TaMnIr6 (P4/mmm)

TaMnIr6 was built from TaMnRh6 (P4/mmm) by replacing Rh by Ir.

r2SCAN: meta-GGA DFT (VASP), gave the structure
PBEsol: plane-wave DFT (Quantum ESPRESSO), relaxed for itself
MACE-MPA-0: machine-learned potential, relaxed for itself
mBEEF: meta-GGA DFT (VASP), at the r2SCAN geometry

Computing times, on virtual CPUs of a shared Intel Xeon server
Method | k-points | One run
r2SCAN (VASP) | 6×6×9 | not given
r2SCAN (GPAW) | 6×6×9 | 3.6 min on 8 CPUs
PBEsol (Quantum ESPRESSO) | 6×6×9 | not given
mBEEF (VASP) | 6×6×9 | not given
MACE-MPA-0 | n/a | under 1 s on 1 CPU
PBEsol+DMFT (w2dynamics) | 12×8×8 | not given
One run is the wall time to compute the 8-atom cell from scratch, at fixed geometry with those k-points, plus any analysis of its bands, orbitals and charges, which differs between methods. DMFT's k-points and times are for primitive cells, which can have fewer atoms, and one run covers its bands and all the iterations of its loop.

r2SCAN tends to overstate a metal's moments. The formation energy's elemental references include antiferromagnetic fcc Mn. mBEEF is a meta-GGA that was fitted to molecules, solids and adsorption together. The density of states is a broadened average over interpolated bands, and can be 20% or more from the value at the Fermi level itself. The spins were started parallel, and another order may lie lower.

The crystal is tetragonal (P4/mmm). Its primitive cell in POSCAR format:
TaMnIr6
1.0
5.4799 0 0
0 5.4799 0
0 0 3.8649
Mn Ir Ta
1 6 1
Direct
0.5 0.5 0
0 0.5 0
0.5 0 0
0.2525 0.2525 0.5
0.7475 0.7475 0.5
0.7475 0.2525 0.5
0.2525 0.7475 0.5
0 0 0

Property | r2SCAN | PBEsol | MACE-MPA-0 | mBEEF
Formation energy (eV/atom) | −0.490 | −0.398 | −0.431 | n/a
Spin moment per atom (μB) | 0.40 | 0.33 | n/a | 0.39
Volume per atom (Å³) | 14.51 | 14.12 | 14.73 | n/a
Bulk modulus (GPa) | n/a | n/a | 331 | n/a
Density of states at E_F (states/eV per atom) | 0.73 | 0.74 | n/a | 0.79

It has no band gap in r2SCAN, and the states at the Fermi level are mainly Ir d. Dynamical mean-field theory (PBEsol+DMFT in w2dynamics; U = 6 eV and J = 0.76 eV on Mn d) describes the paramagnet at 600 K. Such results depend on U and J. The paramagnet is a bad metal, in which d electrons of Mn scatter too strongly to form quasiparticles, so it has no mass enhancement. It has unscreened d moments of up to 3.1 μB.

At 0 K, MACE-MPA-0 finds no imaginary vibration in a supercell of 64 atoms.